Relaxed structures: RhNiCuGa

The outermost plane of Cu on both faces of a (110) film of RhNiCuGa was replaced by Mn, Ag or Au. The film has 16 atoms in its cell. They relaxed, at the in-plane lattice that an earlier step gave it.

A (110) film of RhNiCuGa, about 8 Å thick, relaxed in PBEsol:
16
Lattice="5.7943 0 0 0 4.0972 0 0 0 19.1464" pbc="T T F"
Ga 1.436 0 6.406
Cu 4.32 0 6.367
Rh 5.783 2.049 6.597
Ni 2.905 2.049 6.678
Rh 2.92 0 8.445
Ni 5.791 0 8.493
Cu 1.435 2.049 8.614
Ga 4.38 2.049 8.649
Ga 1.483 0 10.497
Cu 4.333 0 10.533
Rh 0.023 2.049 10.702
Ni 2.894 2.049 10.653
Ni 0.008 0 12.468
Rh 2.886 0 12.55
Ga 4.333 2.049 12.741
Cu 1.423 2.049 12.779

A (110) film of RhNiCuGa, about 8 Å thick, relaxed in r2SCAN:
16
Lattice="5.7943 0 0 0 4.0972 0 0 0 19.1464" pbc="T T F"
Ga 1.442 0 6.398
Cu 4.312 0 6.355
Rh 5.787 2.049 6.573
Ni 2.9 2.049 6.655
Rh 2.922 0 8.451
Ni 5.792 0 8.493
Cu 1.435 2.049 8.602
Ga 4.383 2.049 8.632
Ga 1.486 0 10.514
Cu 4.332 0 10.544
Rh 0.024 2.049 10.696
Ni 2.895 2.049 10.653
Ni 0.003 0 12.492
Rh 2.889 0 12.574
Ga 4.339 2.049 12.748
Cu 1.415 2.049 12.792

A (110) film of RhNiCuGa, about 8 Å thick, with Mn for the outermost Cu, spin-polarized, relaxed in PBEsol:
16
Lattice="5.7943 0 0 0 4.0972 0 0 0 19.4115" pbc="T T F"
Mn 4.329 0 6.448
Ga 1.457 0 6.453
Rh 0.017 2.049 6.731
Ni 2.854 2.049 6.796
Ni 0.011 0 8.609
Rh 2.908 0 8.559
Cu 1.435 2.049 8.781
Ga 4.371 2.049 8.756
Cu 4.332 0 10.631
Ga 1.474 0 10.655
Ni 2.908 2.049 10.803
Rh 0.011 2.049 10.852
Ni 5.751 0 12.615
Rh 2.914 0 12.68
Mn 1.432 2.049 12.963
Ga 4.355 2.049 12.958

A (110) film of RhNiCuGa, about 8 Å thick, with Mn for the outermost Cu, spin-polarized, relaxed in r2SCAN:
16
Lattice="5.7943 0 0 0 4.0972 0 0 0 19.4115" pbc="T T F"
Mn 4.307 0 6.33
Ga 1.454 0 6.459
Rh 0.025 2.049 6.716
Ni 2.837 2.049 6.783
Ni 0.012 0 8.615
Rh 2.925 0 8.561
Cu 1.441 2.049 8.771
Ga 4.382 2.049 8.75
Cu 4.338 0 10.641
Ga 1.485 0 10.661
Ni 2.909 2.049 10.797
Rh 0.028 2.049 10.85
Ni 5.734 0 12.629
Rh 2.922 0 12.696
Ga 4.351 2.049 12.953
Mn 1.41 2.049 13.081

A (110) film of RhNiCuGa, about 8 Å thick, with Ag for the outermost Cu, relaxed in PBEsol:
16
Lattice="5.7943 0 0 0 4.0972 0 0 0 19.4115" pbc="T T F"
Ag 4.249 0 6.098
Ga 1.433 0 6.484
Rh 0.054 2.049 6.768
Ni 2.825 2.049 6.845
Rh 2.942 0 8.535
Ni 0.021 0 8.597
Cu 1.457 2.049 8.805
Ga 4.402 2.049 8.799
Ga 1.504 0 10.612
Cu 4.354 0 10.606
Ni 2.918 2.049 10.814
Rh 0.045 2.049 10.876
Rh 2.951 0 12.643
Ni 5.722 0 12.566
Ga 4.33 2.049 12.927
Ag 1.352 2.049 13.313

A (110) film of RhNiCuGa, about 8 Å thick, with Ag for the outermost Cu, relaxed in r2SCAN:
16
Lattice="5.7943 0 0 0 4.0972 0 0 0 19.4115" pbc="T T F"
Ag 4.223 0 5.99
Ga 1.42 0 6.486
Rh 0.033 2.049 6.754
Ni 2.827 2.049 6.826
Rh 2.966 0 8.519
Ni 0.032 0 8.607
Cu 1.463 2.049 8.793
Ga 4.42 2.049 8.804
Ga 1.523 0 10.608
Cu 4.361 0 10.619
Ni 2.929 2.049 10.804
Rh 0.068 2.049 10.892
Ni 5.724 0 12.586
Rh 2.93 0 12.658
Ga 4.317 2.049 12.926
Ag 1.326 2.049 13.422

A (110) film of RhNiCuGa, about 8 Å thick, with Au for the outermost Cu, relaxed in PBEsol:
16
Lattice="5.7943 0 0 0 4.0972 0 0 0 19.4115" pbc="T T F"
Au 4.255 0 6.195
Ga 1.456 0 6.458
Rh 0.069 2.049 6.741
Ni 2.835 2.049 6.82
Ni 0.017 0 8.591
Rh 2.914 0 8.568
Cu 1.449 2.049 8.791
Ga 4.388 2.049 8.786
Ga 1.491 0 10.626
Cu 4.346 0 10.62
Rh 0.017 2.049 10.844
Ni 2.914 2.049 10.821
Ni 5.732 0 12.592
Rh 2.966 0 12.67
Ga 4.353 2.049 12.953
Au 1.358 2.049 13.217

A (110) film of RhNiCuGa, about 8 Å thick, with Au for the outermost Cu, relaxed in r2SCAN:
16
Lattice="5.7943 0 0 0 4.0972 0 0 0 19.4115" pbc="T T F"
Au 4.224 0 6.1
Ga 1.444 0 6.459
Rh 0.051 2.049 6.726
Ni 2.836 2.049 6.804
Ni 0.027 0 8.598
Rh 2.938 0 8.554
Cu 1.456 2.049 8.779
Ga 4.407 2.049 8.792
Ga 1.51 0 10.62
Cu 4.353 0 10.633
Ni 2.924 2.049 10.814
Rh 0.041 2.049 10.858
Ni 5.733 0 12.607
Rh 2.948 0 12.685
Ga 4.342 2.049 12.953
Au 1.327 2.049 13.312
